Computed properties of W2CoRuCu3Ni (C2/m)

This crystal was derived from WRuNi2 (P4/mmm) by replacing 75% of the Ni by Cu in an ordered pattern, then replacing 50% of the Ru by Co in an ordered pattern.

The DFT code relaxed the cell in r2SCAN, with the DFT code's soft PAW datasets, plane waves to 500 eV, Gaussian smearing of 0.1 eV. A copy was also relaxed with the hybrid HSE06 and PBEsol.

Computing times, on virtual CPUs of a shared AMD EPYC server
Method | k-points | One run
r2SCAN | 9×9×9 | 2.4 min on 4 CPUs
PBEsol | 9×9×9 | 2.1 min on 2 CPUs
r2SCAN+rVV10 | 9×9×9 | 1.7 min on 2 CPUs
HSEsol | 7×7×7 | 83 s on 12 CPUs
HSE06 | 7×7×7 | 1.7 min on 12 CPUs
One run is the wall time to compute the 8-atom cell from scratch, at fixed geometry with those k-points, plus any analysis of its bands, orbitals and charges, which differs between methods.

r2SCAN tends to overstate a metal's moments. HSE06 tends to make a metal's bands too wide and its moments too large, so a GGA is often nearer to measurement. The density of states is a broadened average over interpolated bands, and can be 20% or more from the value at the Fermi level itself. Bulk W2CoRuCu3Ni was computed with parallel spins. At its relaxed geometry under PBEsol, one antiparallel start ends within 15 meV per magnetic atom, so the true order is left open. That test may not hold for r2SCAN, which finds much larger moments.

The crystal is monoclinic (C2/m). Its primitive cell in POSCAR format:
W2CoRuCu3Ni
1.0
0 3.6914 3.8989
3.5342 0.0043 3.8954
3.5342 3.6871 0.0035
Cu Ni Co Ru W
3 1 1 1 2
Direct
0.5 0 0
0 0.5 0.5
0.5 0 0.5
0 0.5 0
0 0 0.5
0.5 0.5 0
0 0 0
0.5 0.5 0.5

At 0 K, PBEsol finds almost no stiffness against one strain. In r2SCAN it is unstable against its elements.

Formation energy (eV/atom): r2SCAN gives 0.310, PBEsol gives 0.269
Spin moment per atom (μB): r2SCAN gives 0.36, HSE06 gives 0.53, PBEsol gives 0.09
Volume per atom (Å³): r2SCAN gives 12.69, PBEsol gives 12.45
Bulk modulus (GPa): r2SCAN gives 232
Density of states within 0.4 eV of E_F (states/eV per atom): r2SCAN gives 0.80, HSE06 gives 0.39, PBEsol gives 1.05
Shear modulus (GPa): r2SCAN gives 73

It has no band gap in r2SCAN. It has none in HSEsol or HSE06 either.